Tetragonal MgCo2Ge from first principles

This crystal was built from MgCo2Sn (P4/mmm) by replacing Sn by Ge.

Method
Structure relaxed by PBEsol in the program VASP. Relaxed separately: the machine-learned potential MACE-MPA-0 and mBEEF (VASP).

Computing times, on virtual CPUs of a shared Intel Xeon server
Method | k-points | One run
PBEsol (VASP) | 10×10×13 | 2.7 min on 1 CPU
mBEEF (VASP) | 10×10×13 | 3.3 min on 6 CPUs
RPA@r2SCAN (VASP) | n/a | 45 min on 16 CPUs
MACE-MPA-0 | n/a | under 1 s on 1 CPU
One run is the wall time to compute the 4-atom cell from scratch, at fixed geometry with those k-points, plus any analysis of its bands, orbitals and charges, which differs between methods. The RPA's time for a cell covers about twenty starts of its program, on the primitive cell and several k-meshes, which count as one run.

The Fermi velocity is from interpolated bands, which at times puts it 10 to 20% too low. mBEEF is a meta-GGA that was fitted to molecules, solids and adsorption together. The density of states is a broadened average over interpolated bands, and can be 20% or more from the value at the Fermi level itself. The spins were started parallel, and another order may lie lower.

Structure
The crystal is tetragonal (P4/mmm). Its primitive cell in JSON:
{"lattice_angstrom": [[3.9951, 0.0, 0.0], [0.0, 3.9951, 0.0], [0.0, 0.0, 2.9973]], "species": ["Mg", "Co", "Co", "Ge"], "fractional": [[0.0, 0.0, 0.0], [0.0, 0.5, 0.5], [0.5, 0.0, 0.5], [0.5, 0.5, 0.0]]}

Properties
Property | PBEsol | MACE-MPA-0 | mBEEF
Formation energy (eV/atom) | −0.142 | −0.108 | −0.154
Spin moment per atom (μB) | 0.03 | n/a | 0.12
Volume per atom (Å³) | 11.96 | 12.39 | 11.91
Bulk modulus (GPa) | 162 | 142 | n/a
Density of states at E_F (states/eV per atom) | 0.50 | n/a | 0.31
Shear modulus (GPa) | 81 | 74 | n/a
Debye temperature from elasticity (K) | 478 | 458 | n/a
Highest phonon at Γ (cm⁻¹) | 389 | 341 | n/a
Mean Fermi velocity (10⁵ m/s) | 2.2 | n/a | 4.5

It has no band gap in PBEsol, and the states at the Fermi level are mainly Co d.

Stability
At 0 K, PBEsol finds no imaginary vibration at the zone centre. The RPA's numerical error is about 5 meV per atom in a crystal with a clear gap and 15 in one without, or at times three times that, so it doesn't resolve smaller differences. Its formation energies count from magnetic elements whose own energies can be 0.1 to 0.2 eV per atom off. In RPA@r2SCAN (VASP), at the PBEsol geometry and so with some strain energy, this crystal's formation energy from the elements is −0.042 eV/atom.